Computed properties of InGa5P2Bi4 (P3m1)

This crystal was derived from InGa5P2As4 (P3m1; itself made from GaAs by substitution) by replacing As by Bi.

The geometry is from r2SCAN (VASP, 450 eV cutoff) under symmetry constraints. Single-point runs followed with LDA (GPAW). Values from PBEsol (VASP) and the machine-learned potential MACE-MPA-0 follow a separate relaxation.

Computing times, on virtual CPUs of a shared Intel Xeon server
Method | k-points | One run
r2SCAN (VASP) | 8×8×2 | not given
PBEsol (VASP) | 8×8×2 | not given
LDA (GPAW) | 8×8×2 | 4.1 min on 2 CPUs
rSCAN (GPAW) | 8×8×2 | 16 min on 6 CPUs
HSE06 (VASP) | 8×8×2 | not given
MACE-MPA-0 | n/a | under 1 s on 1 CPU
One run is the wall time to compute the 12-atom cell from scratch, at fixed geometry with those k-points, plus any analysis of its bands, orbitals and charges, which differs between methods. HSE06 (VASP) takes its exact exchange from every second k-point along each axis.

A machine-learned potential finds that this structure, once disturbed, distorts and gains at least 15 meV per atom. The formation energy's elemental references include orthorhombic P. The density of states is a broadened average over interpolated bands, and can be 20% or more from the value at the Fermi level itself.

Trigonal, P3m1 (No. 156), with a = 4.308 Å, c = 21.493 Å
P 1b (1/3, 2/3, 0.3044), 1a (0, 0, 0.4457)
Ga 1a (0, 0, 0.3345), 1b (1/3, 2/3, 0.1945), 1a (0, 0, 0.6475), 1b (1/3, 2/3, 0.4709), 1a (0, 0, 0.0194)
Bi 1a (0, 0, 0.1460), 1b (1/3, 2/3, 0.6009), 1a (0, 0, 0.7750), 1b (1/3, 2/3, 0.9717)
In 1b (1/3, 2/3, 0.8374)

Property | r2SCAN | PBEsol | MACE-MPA-0 | LDA
Formation energy (eV/atom) | −0.041 | 0.041 | −0.032 | n/a
Volume per atom (Å³) | 28.79 | 28.37 | 29.63 | n/a
Bulk modulus (GPa) | n/a | n/a | 45 | n/a
Density of states within 0.4 eV of E_F (states/eV per atom) | 0.13 | 0.20 | n/a | 0.19

It has no band gap in r2SCAN.

At 0 K, MACE-MPA-0 finds a vibration that is very soft or unstable.